Computed properties of Mn10FeOs (P1)

This crystal was modelled from Mn5Fe (Cm) by replacing 50% of the Fe by Os in an ordered pattern.

How was it computed?
Our DFT code relaxed the cell in r2SCAN, with our DFT code's soft PAW datasets, plane waves to 500 eV, Gaussian smearing of 0.1 eV. A copy was also relaxed with the hybrid HSE06 (our DFT code) and PBEsol (our DFT code).

Computing times, on virtual CPUs of a shared AMD EPYC server
Method | k-points | One run
r2SCAN (our DFT code) | 7×7×5 | 3.9 min on 1 CPU
r2SCAN (VASP) | 7×7×5 | not given
PBEsol (our DFT code) | 7×7×5 | 2.5 min on 1 CPU
r2SCAN+rVV10 (our DFT code) | 7×7×5 | 94 s on 2 CPUs
OFR2 (VASP) | 7×7×5 | not given
HSE06 (our DFT code) | 7×7×5 | 2.2 min on 8 CPUs
One run is the wall time to compute the 12-atom cell from scratch, at fixed geometry with those k-points, plus any analysis of its bands, orbitals and charges, which differs between methods.

The properties listed below are for a state with no moment on Fe or Mn. The formation energy's elemental references include antiferromagnetic fcc Mn. HSE06 tends to make a metal's bands too wide and its moments too large, so a GGA is often nearer to measurement. The density of states is a broadened average over interpolated bands, and can be 20% or more from the value at the Fermi level itself. A review of the runs doubts the formation energy from r2SCAN (our DFT code) and r2SCAN+rVV10 (our DFT code), as a missing or small moment may come from starting with too little spin, or none. A review of the runs doubts the formation energy, as the reference from which the result counts may be unsound.

Where are the atoms?
The crystal is triclinic (P1). Its primitive cell in extended XYZ format, in Å:
12
Lattice="1.1354 1.2412 4.4011 0.0042 4.9768 -0.0045 -5.8717 -2.4934 -0.0117" pbc="T T T"
Mn -0.007 4.933 0.014
Mn 1.109 3.755 4.35
Mn -3.414 0.019 0.501
Mn -3.494 2.473 0.417
Mn -3.136 0.022 2.95
Mn -3.122 2.457 2.916
Mn -0.808 4.944 3.391
Mn -0.747 2.532 3.453
Mn -1.571 3.714 1.469
Mn -1.627 1.24 1.42
Os -5.046 -1.244 1.936
Fe -5.043 1.238 1.927

What does the calculation predict?
Formation energy (eV/atom): r2SCAN gives 0.458, PBEsol gives −0.042
Volume per atom (Å³): r2SCAN gives 10.71, HSE06 gives 10.55, PBEsol gives 10.62
Bulk modulus (GPa): PBEsol gives 321
Density of states within 0.4 eV of E_F (states/eV per atom): r2SCAN gives 1.24, HSE06 gives 0.64, PBEsol gives 1.29

It has no band gap in r2SCAN, and the states at the Fermi level are mainly Mn d. It has none in HSE06 either.

What is known of its stability?
At 0 K, PBEsol finds no imaginary vibration at the zone centre. In r2SCAN it is unstable against its elements.